Crystal record: Mg2HfGa5 (I4/mmm)

The starting structure is a calculated one from the Alexandria database (agm002286556).

Structure relaxed by r2SCAN in our DFT code. Relaxed separately: PBEsol (our DFT code) and the machine-learned potential PET-OMAD-S.

Computing times, on virtual CPUs of a shared Intel Xeon server
Method | k-points | One run
r2SCAN (our DFT code) | 9×9×9 | 2.6 min on 1 CPU
r2SCAN (VASP) | 9×9×9 | not given
PBEsol (our DFT code) | 9×9×9 | 70 s on 1 CPU
r2SCAN+SOC (our DFT code) | 9×9×9 | 2.6 min on 2 CPUs
HSE06 (our DFT code) | 9×9×9 | 88 s on 16 CPUs
HISS (our DFT code) | 9×9×9 | 1.9 min on 16 CPUs
PET-OMAD-S | n/a | under 1 s on 1 CPU
One run is the wall time to compute the 8-atom cell from scratch, at fixed geometry with those k-points, plus any analysis of its bands, orbitals and charges, which differs between methods.

The density of states is a broadened average over interpolated bands, and can be 20% or more from the value at the Fermi level itself.

The crystal is tetragonal (I4/mmm). Its primitive cell in extended XYZ format, in Å:
8
Lattice="0 -4.0063 0 -4.0063 0 0 2.0031 -2.0031 -8.6204" pbc="T T T"
Mg -2.003 -2.003 -4.346
Mg 0 -4.006 -4.274
Ga -2.003 -2.003 0
Ga -2.003 -4.006 -6.458
Ga 0 -2.003 -2.162
Ga 0 -2.003 -6.458
Ga -2.003 -4.006 -2.162
Hf 0 0 0

At 0 K, PBEsol finds no imaginary vibration at the zone centre.

Property | Method and value
Formation energy (eV/atom) | r2SCAN gives −0.217, PBEsol gives −0.240, PET-OMAD-S gives −0.245
Volume per atom (Å³) | r2SCAN gives 17.29, PBEsol gives 17.15, PET-OMAD-S gives 17.17
Bulk modulus (GPa) | PBEsol gives 78, PET-OMAD-S gives 68
Density of states at E_F (states/eV per atom) | r2SCAN gives 0.30, PBEsol gives 0.34
Shear modulus (GPa) | PBEsol gives 34, PET-OMAD-S gives 33
Debye temperature from elasticity (K) | PBEsol gives 284, PET-OMAD-S gives 280
Highest phonon at Γ (cm⁻¹) | PBEsol gives 325, PET-OMAD-S gives 317

It has no band gap in r2SCAN, and the states at the Fermi level are mainly Ga p and Hf d. It has none in HSE06 or HISS either.